Crystal record: CsGeSbI6 (P-31c)

This crystal was derived from CsGeSbBr6 (P312) by replacing Br by I, then rearranging the Ge and Sb atoms into a pattern of space group P-31c.

Structure relaxed by HSE06 in the program VASP. Also run on that structure: G0W0@PBE (VASP). Relaxed separately: r2SCAN (VASP).

Computing times, on virtual CPUs of a shared Intel Xeon server
Method | k-points | One run
HSE06 (VASP) | 2×2×1 | 6.2 min on 6 CPUs
r2SCAN (VASP) | 4×4×1 | 4.4 min on 4 CPUs
revPBE0 (VASP) | 2×2×1 | 2.7 min on 12 CPUs
G0W0@PBE (VASP) | 2×2×1 | 23 min on 16 CPUs
evGW0@r2SCAN (VASP) | 2×2×1 | 35 min on 16 CPUs
One run is the wall time to compute the 18-atom cell from scratch, at fixed geometry with those k-points, plus any analysis of its bands, orbitals and charges, which differs between methods. Semilocal runs correct the energies, forces and stresses of HSE06 (VASP) and revPBE0 (VASP) for a coarse k-mesh, and a single run's time leaves them out.

The G0W0@PBE gap is rough, as its basis and k-mesh aren't fully converged. Spin-orbit coupling is left out of the properties listed below, though the crystal holds I and Sb. The formation energy's elemental references include the I2 molecule. The HSE06 k-mesh is coarse, which can put its gap about 0.05 eV off.

data_CsGeSbI6
_symmetry_space_group_name_H-M 'P-31c'
_symmetry_Int_Tables_number 163
_cell_length_a 7.748
_cell_length_b 7.748
_cell_length_c 17.635
_cell_angle_alpha 90
_cell_angle_beta 90
_cell_angle_gamma 120
loop_
_atom_site_label
_atom_site_fract_x
_atom_site_fract_y
_atom_site_fract_z
Ge1 0.3333 0.6667 0.25
Sb1 0.6667 0.3333 0.25
I1 0.001 0.3687 0.1508
Cs1 0 0 0

Cs has 6 I at 3.90 Å; Ge has 6 I at 3.01 Å; Sb has 6 I at 3.02 Å.

Band gap (eV): HSE06 gives 3.05, G0W0@PBE gives 3.55, r2SCAN gives 2.63
Formation energy (eV/atom): HSE06 gives −0.730, r2SCAN gives −0.816
Volume per atom (Å³): HSE06 gives 50.93, r2SCAN gives 50.64
Harmonic-mean electron mass (m_e): r2SCAN gives 0.640
Harmonic-mean hole mass (m_e): r2SCAN gives 4.63

In HSE06 the gap is indirect. The self-consistent evGW0@r2SCAN in the program VASP gives a band gap of 3.83 eV. The machine-learned potential PET-OMAD-S+D3(BJ) has no result, as it relaxes the crystal to another structure.